Relaxed structures: MgCdTe2

One point defect at a time was put into strained MgCdTe2: Cd-on-Te antisite (next to 1 Cd and 3 Mg); Cd-on-Te antisite (next to 3 Cd and 1 Mg). The perfect cell has 28 atoms. Its lattice was held, and the atoms relaxed.

MgCdTe2 (R3m), under -2% of biaxial strain in the (0001) plane ({111} on the underlying cubic axes), relaxed in PBEsol (Quantum ESPRESSO):
{"group": "R3m", "cell": {"a": 4.487, "c": 22.758}, "sites": [["Cd", "3a", 0, 0, 0.0018], ["Mg", "3a", 0, 0, 0.5004], ["Te", "3a", 0, 0, 0.125], ["Te", "3a", 0, 0, 0.6228]]}

A neutral Cd-on-Te antisite (next to 1 Cd and 3 Mg) in MgCdTe2 (R3m), under -2% of biaxial strain in the (0001) plane ({111} on the underlying cubic axes), 28-atom cell, relaxed in PBEsol (Quantum ESPRESSO):
{"group": "R3", "cell": {"a": 11.871, "c": 22.758}, "sites": [["Cd", "3a", 0, 0, 0.101], ["Cd", "3a", 0, 0, 0.9864], ["Cd", "9b", 0.0597, 0.8157, 0.6689], ["Cd", "9b", 0.1416, 0.4179, 0.0046], ["Mg", "3a", 0, 0, 0.501], ["Mg", "9b", 0.0392, 0.829, 0.1803], ["Mg", "9b", 0.1479, 0.4187, 0.4925], ["Te", "3a", 0, 0, 0.6248], ["Te", "9b", 0.0541, 0.8122, 0.2991], ["Te", "9b", 0.066, 0.8091, 0.7926], ["Te", "9b", 0.1371, 0.4239, 0.6133], ["Te", "9b", 0.1488, 0.4147, 0.1276]]}

A neutral Cd-on-Te antisite (next to 3 Cd and 1 Mg) in MgCdTe2 (R3m), under -2% of biaxial strain in the (0001) plane ({111} on the underlying cubic axes), 28-atom cell, relaxed in PBEsol (Quantum ESPRESSO):
{"group": "R3", "cell": {"a": 11.871, "c": 22.758}, "sites": [["Cd", "3a", 0, 0, 0.0114], ["Cd", "3a", 0, 0, 0.4337], ["Cd", "9b", 0.0329, 0.8547, 0.1099], ["Cd", "9b", 0.148, 0.4144, 0.4202], ["Mg", "3a", 0, 0, 0.895], ["Mg", "9b", 0.0553, 0.8107, 0.5983], ["Mg", "9b", 0.1429, 0.4196, 0.9356], ["Te", "3a", 0, 0, 0.5587], ["Te", "9b", 0.053, 0.815, 0.23], ["Te", "9b", 0.0694, 0.8057, 0.7214], ["Te", "9b", 0.1331, 0.4183, 0.5442], ["Te", "9b", 0.153, 0.4097, 0.0574]]}
